Zr3Ge3Ta2C2 (Fmmm)

Zr3Ge3Ta2C2 was derived from Ti3TaN (Pm-3m) by replacing N by C, then replacing Ti by Zr, then replacing 50% of the Zr by Ge in an ordered pattern.

How was it computed?
Our DFT code relaxed the cell in r2SCAN, with our DFT code's soft PAW datasets, plane waves to 500 eV, Gaussian smearing of 0.1 eV. A copy was also relaxed with the hybrid HSE06 (our DFT code).

Computing times, on virtual CPUs of a shared Intel Xeon server
Method | k-points | One run
r2SCAN (our DFT code) | 7×7×7 | 2.6 min on 1 CPU
OFR2 (VASP) | 7×7×7 | not given
r2SCAN+SOC (our DFT code) | 7×7×7 | 3.3 min on 2 CPUs
HISS (our DFT code) | 7×7×7 | 1.7 min on 8 CPUs
HSE06 (our DFT code) | 7×7×7 | 93 s on 8 CPUs
One run is the wall time to compute the 10-atom cell from scratch, at fixed geometry with those k-points, plus any analysis of its bands, orbitals and charges, which differs between methods.

A machine-learned potential finds that this structure, once disturbed, distorts and gains at least 304 meV per atom. The formation energy's elemental references include diamond-cubic C. HSE06 tends to make a metal's bands too wide and its moments too large, so a GGA is often nearer to measurement. The density of states is a broadened average over interpolated bands, and can be 20% or more from the value at the Fermi level itself.

Where are the atoms?
The crystal is orthorhombic (Fmmm). Its primitive cell in JSON:
{"lattice_angstrom": [[3.9398, 0.0, 4.4537], [0.0, 4.7485, 4.4537], [0.0, -4.7485, 4.4537]], "species": ["C", "C", "Ge", "Ge", "Ge", "Zr", "Zr", "Zr", "Ta", "Ta"], "fractional": [[0.5, 0.2607, 0.7393], [0.5, 0.7393, 0.2607], [0.0, 0.5, 0.0], [0.0, 0.0, 0.5], [0.5, 0.0, 0.0], [0.5, 0.5, 0.5], [0.5, 0.0, 0.5], [0.5, 0.5, 0.0], [0.0, 0.0, 0.0], [0.0, 0.5, 0.5]]}

What is known of its stability?
At 0 K, r2SCAN finds it unstable, with imaginary vibration at the zone centre (down to 203i cm⁻¹). In r2SCAN it is unstable against its elements.

What does the calculation predict?
Formation energy (eV/atom): r2SCAN gives 0.379, HSE06 gives 0.395
Volume per atom (Å³): r2SCAN gives 16.66, HSE06 gives 16.52
Density of states within 0.4 eV of E_F (states/eV per atom): r2SCAN gives 0.68, HSE06 gives 0.58

It has no band gap in r2SCAN, and the states at the Fermi level are mainly Ta d and Zr d. It has none in HISS or HSE06 either.